Relaxed structures: NaBaTiBiO6

A uniaxial stress strained NaBaTiBiO6 along [001]. Positive strain is tensile. The atoms and the rest of the lattice relaxed, so that the only stress is the imposed one.

NaBaTiBiO6 (F-43m), -2% uniaxial strain along [001], relaxed in PBE (GPAW):
{"group": "I-4m2", "cell": {"a": 5.811, "c": 8.019}, "sites": [["Ba", "2d", 0, 0.5, 0.75], ["Bi", "2a", 0, 0, 0], ["Na", "2c", 0, 0.5, 0.25], ["O", "4e", 0, 0, 0.259], ["O", "8g", 0.2426, 0.2426, 0.5], ["Ti", "2b", 0, 0, 0.5]]}

NaBaTiBiO6 (F-43m), -1% uniaxial strain along [001], relaxed in PBE (GPAW):
{"group": "I-4m2", "cell": {"a": 5.798, "c": 8.101}, "sites": [["Ba", "2d", 0, 0.5, 0.75], ["Bi", "2a", 0, 0, 0], ["Na", "2c", 0, 0.5, 0.25], ["O", "4e", 0, 0, 0.2586], ["O", "8g", 0.2423, 0.2423, 0.5], ["Ti", "2b", 0, 0, 0.5]]}

NaBaTiBiO6 (F-43m), +1% uniaxial strain along [001], relaxed in PBE (GPAW):
{"group": "I-4m2", "cell": {"a": 5.773, "c": 8.264}, "sites": [["Ba", "2c", 0, 0.5, 0.25], ["Bi", "2a", 0, 0, 0], ["Na", "2d", 0, 0.5, 0.75], ["O", "4e", 0, 0, 0.2574], ["O", "8g", 0.2416, 0.2416, 0.5], ["Ti", "2b", 0, 0, 0.5]]}

NaBaTiBiO6 (F-43m), +2% uniaxial strain along [001], relaxed in PBE (GPAW):
{"group": "I-4m2", "cell": {"a": 5.762, "c": 8.346}, "sites": [["Ba", "2c", 0, 0.5, 0.25], ["Bi", "2a", 0, 0, 0], ["Na", "2d", 0, 0.5, 0.75], ["O", "4e", 0, 0, 0.2565], ["O", "8g", 0.2412, 0.2412, 0.5], ["Ti", "2b", 0, 0, 0.5]]}

NaBaTiBiO6 (F-43m), +2% uniaxial strain along [001], other dimensions held, relaxed in PBE (GPAW):
{"group": "I-4m2", "cell": {"a": 5.786, "c": 8.346}, "sites": [["Ba", "2c", 0, 0.5, 0.25], ["Bi", "2a", 0, 0, 0], ["Na", "2d", 0, 0.5, 0.75], ["O", "4e", 0, 0, 0.2567], ["O", "8g", 0.2413, 0.2413, 0.5], ["Ti", "2b", 0, 0, 0.5]]}
